Relaxed structures: GaAl2N3

The amount of Si in GaAl2N3 was varied, by putting it in place of one Ga atom in cells of 48 and 24 atoms. In each cell the atoms and the lattice relaxed.

Si substituting for Ga in GaAl2N3 (P63mc), 12.5% Si, relaxed in PBEsol (VASP):
{"group": "P3m1", "cell": {"a": 6.272, "c": 15.161}, "sites": [["Al", "1a", 0, 0, 0.1673], ["Al", "1a", 0, 0, 0.8333], ["Al", "1b", "1/3", "2/3", 0.3309], ["Al", "1b", "1/3", "2/3", 0.6667], ["Al", "3d", 0, 0.5, 0.8313], ["Al", "3d", 0.0001, 0.5, 0.1689], ["Al", "3d", 0.33, 0.165, 0.6683], ["Al", "3d", 0.3344, 0.1672, 0.3335], ["Ga", "1b", "1/3", "2/3", 0.9998], ["Ga", "3d", 0.3344, 0.1672, 0.9994], ["Ga", "3d", 0.5013, 0.0027, 0.4987], ["N", "1a", 0, 0, 0.0425], ["N", "1a", 0, 0, 0.3819], ["N", "1a", 0, 0, 0.7086], ["N", "1b", "1/3", "2/3", 0.2063], ["N", "1b", "1/3", "2/3", 0.5416], ["N", "1b", "1/3", "2/3", 0.8693], ["N", "3d", 0.0013, 0.5007, 0.3694], ["N", "3d", 0.3056, 0.1528, 0.5409], ["N", "3d", 0.3308, 0.1654, 0.2085], ["N", "3d", 0.3343, 0.1671, 0.8696], ["N", "3d", 0.5003, 0.0005, 0.0436], ["N", "3d", 0.5004, 0.0008, 0.7048], ["Si", "1a", 0, 0, 0.5011]]}

Si substituting for Ga in GaAl2N3 (P63mc), 25% Si, spin-polarized, relaxed in PBEsol (VASP):
24
Lattice="1.5663 -2.7128 0 -3.1325 0 0 0 0 -30.1941" pbc="T T T"
N -1.566 -0.904 -28.279
Al 0 -1.809 -27.689
N 0 -1.809 -25.793
Al -1.566 -0.904 -25.198
N -1.566 -0.904 -23.301
Ga 0 -1.809 -22.634
N 0 -1.809 -20.672
Al -1.566 -0.904 -20.092
N -1.566 -0.904 -18.19
Al 0 -1.809 -17.605
N 0 -1.809 -15.701
Ga -1.566 -0.904 -15.044
N -1.566 -0.904 -13.069
Al 0 -1.809 -12.503
N 0 -1.809 -10.583
Al -1.566 -0.904 -10.004
N -1.566 -0.904 -8.03
Si 0 -1.809 -7.541
N 0 -1.809 -5.744
Al -1.566 -0.904 -5.112
N -1.566 -0.904 -3.228
Al 0 -1.809 -2.608
N 0 -1.809 -0.722
Ga -1.566 -0.904 -0.041
